Relaxed structures: Pt2Al3

One point defect at a time was put into Pt2Al3: Al vacancy (6-fold site); Pt vacancy; Al-on-Pt antisite. The perfect cell has 30 atoms. Its lattice was held, and the atoms relaxed.

A neutral Al vacancy (6-fold site) in Pt2Al3 (P-3m1), 30-atom cell, relaxed in PBEsol (VASP):
{"group": "P-31m", "cell": {"a": 7.279, "c": 10.374}, "sites": [["Al", "1b", 0, 0, 0.5], ["Al", "2c", "1/3", "2/3", 0], ["Al", "2d", "1/3", "2/3", 0.5], ["Al", "6k", 0, 0.3324, 0.3223], ["Al", "6k", 0, 0.3352, 0.8266], ["Pt", "6k", 0, 0.3272, 0.083], ["Pt", "6k", 0, 0.3338, 0.5832]]}

A neutral Pt vacancy in Pt2Al3 (P-3m1), 30-atom cell, relaxed in PBEsol (VASP):
{"group": "P31m", "cell": {"a": 7.279, "c": 10.374}, "sites": [["Al", "1a", 0, 0, 0.3187], ["Al", "1a", 0, 0, 0.8309], ["Al", "2b", "1/3", "2/3", 0.3245], ["Al", "2b", "1/3", "2/3", 0.8235], ["Al", "3c", 0, 0.3308, 0.6778], ["Al", "3c", 0, 0.341, 0.1753], ["Al", "3c", 0, 0.6662, 0.5005], ["Al", "3c", 0, 0.677, 0.995], ["Pt", "1a", 0, 0, 0.584], ["Pt", "2b", "1/3", "2/3", 0.0833], ["Pt", "2b", "1/3", "2/3", 0.5821], ["Pt", "3c", 0, 0.331, 0.4161], ["Pt", "3c", 0, 0.3336, 0.921]]}

A neutral Al-on-Pt antisite in Pt2Al3 (P-3m1), 30-atom cell, relaxed in PBEsol (VASP):
{"group": "P31m", "cell": {"a": 7.279, "c": 10.374}, "sites": [["Al", "1a", 0, 0, 0.0688], ["Al", "1a", 0, 0, 0.3237], ["Al", "1a", 0, 0, 0.8129], ["Al", "2b", "1/3", "2/3", 0.3283], ["Al", "2b", "1/3", "2/3", 0.8252], ["Al", "3c", 0, 0.3337, 0.678], ["Al", "3c", 0, 0.3534, 0.1809], ["Al", "3c", 0, 0.6504, 0.9853], ["Al", "3c", 0, 0.6654, 0.5021], ["Pt", "1a", 0, 0, 0.5791], ["Pt", "2b", "1/3", "2/3", 0.0856], ["Pt", "2b", "1/3", "2/3", 0.5859], ["Pt", "3c", 0, 0.3165, 0.9239], ["Pt", "3c", 0, 0.3328, 0.4184]]}
